Computed properties of ZrTiV2N4 (R-3m)

The starting structure is that of TiN (Fm-3m), with 1/2 of the Ti replaced by V and 1/4 of the Ti replaced by Zr in one ordered arrangement.

Our DFT code relaxed the cell in r2SCAN, with our DFT code's soft PAW datasets, plane waves to 500 eV, Gaussian smearing of 0.1 eV. A copy was also relaxed with PBEsol (our DFT code), the machine-learned potential SevenNet-0 and the hybrid HSE06 (our DFT code).

Computing times, on virtual CPUs of a shared AMD EPYC server
Method | k-points | One run
r2SCAN (our DFT code) | 11×11×11 | 2.1 min on 2 CPUs
r2SCAN (VASP) | 11×11×11 | not given
PBEsol (our DFT code) | 11×11×11 | 76 s on 2 CPUs
OFR2 (VASP) | 11×11×11 | not given
r2SCAN (our DFT code, second run) | 11×11×11 | 89 s on 2 CPUs
HSE06 (our DFT code) | 10×10×10 | 59 s on 16 CPUs
SevenNet-0 | n/a | under 1 s on 1 CPU
PBEsol+DMFT (w2dynamics) | 12×12×12 | not given
One run is the wall time to compute the 16-atom cell from scratch, at fixed geometry with those k-points, plus any analysis of its bands, orbitals and charges, which differs between methods. DMFT's k-points and times are for primitive cells, which can have fewer atoms, and one run covers its bands and all the iterations of its loop.

HSE06 tends to make a metal's bands too wide and its moments too large, so a GGA is often nearer to measurement. The density of states is a broadened average over interpolated bands, and can be 20% or more from the value at the Fermi level itself.

Method | Formation energy (eV/atom) | Bulk modulus (GPa) | Density of states within 0.4 eV of E_F (states/eV per atom) | Shear modulus (GPa)
r2SCAN | −1.482 | n/a | 0.64 | n/a
PBEsol | −1.485 | 305 | 0.62 | 168
SevenNet-0 | −1.332 | 247 | n/a | 67
HSE06 | −1.357 | n/a | 0.46 | n/a

The hybrid HISS in our DFT code has no result, as its electronic state failed the program's own checks.

At 0 K, PBEsol finds no imaginary vibration at the zone centre, though SevenNet-0 finds it unstable, with imaginary vibration in a supercell of 64 atoms (down to 72i cm⁻¹).

data_ZrTiV2N4
_symmetry_space_group_name_H-M 'R-3m'
_symmetry_Int_Tables_number 166
_cell_length_a 3.018
_cell_length_b 3.018
_cell_length_c 58.842
_cell_angle_alpha 90
_cell_angle_beta 90
_cell_angle_gamma 120
loop_
_atom_site_label
_atom_site_fract_x
_atom_site_fract_y
_atom_site_fract_z
N1 0 0 0.4406
N2 0 0 0.0684
N3 0 0 0.3128
N4 0 0 0.187
Ti1 0 0 0
Ti2 0 0 0.5
V1 0 0 0.1265
V2 0 0 0.246
Zr1 0 0 0.3779